Relaxed structures: ZrTaC2

One point defect at a time was put into ZrTaC2: Zr vacancy; Ta vacancy; Zr-on-Ta antisite. The perfect cell has 28 atoms. Its lattice was held, and the atoms relaxed.

ZrTaC2 (R-3m), relaxed in r2SCAN:
{"group": "R-3m", "cell": {"a": 3.23, "c": 15.915}, "sites": [["C", "6c", 0, 0, 0.2452], ["Ta", "3b", 0, 0, 0.5], ["Zr", "3a", 0, 0, 0]]}

A neutral Zr vacancy in ZrTaC2 (R-3m), 28-atom cell, relaxed in r2SCAN:
{"group": "R-3", "cell": {"a": 8.547, "c": 15.915}, "sites": [["C", "6c", 0, 0, 0.2443], ["C", "18f", 0.0441, 0.8072, 0.4204], ["C", "18f", 0.0487, 0.8051, 0.9088], ["Ta", "3b", 0, 0, 0.5], ["Ta", "18f", 0.0488, 0.8169, 0.1625], ["Zr", "18f", 0.0494, 0.8057, 0.6667]]}

A neutral Ta vacancy in ZrTaC2 (R-3m), 28-atom cell, relaxed in r2SCAN:
{"group": "R-3", "cell": {"a": 8.547, "c": 15.915}, "sites": [["C", "6c", 0, 0, 0.2479], ["C", "18f", 0.0443, 0.8068, 0.9117], ["C", "18f", 0.0507, 0.7965, 0.4195], ["Ta", "18f", 0.0514, 0.8069, 0.1671], ["Zr", "3a", 0, 0, 0], ["Zr", "18f", 0.0507, 0.816, 0.6628]]}

A neutral Zr-on-Ta antisite in ZrTaC2 (R-3m), 28-atom cell, relaxed in r2SCAN:
{"group": "R-3", "cell": {"a": 8.547, "c": 15.915}, "sites": [["C", "6c", 0, 0, 0.2452], ["C", "18f", 0.0473, 0.8097, 0.912], ["C", "18f", 0.0495, 0.805, 0.4201], ["Ta", "18f", 0.047, 0.8095, 0.1668], ["Zr", "3a", 0, 0, 0], ["Zr", "3b", 0, 0, 0.5], ["Zr", "18f", 0.0493, 0.811, 0.6664]]}
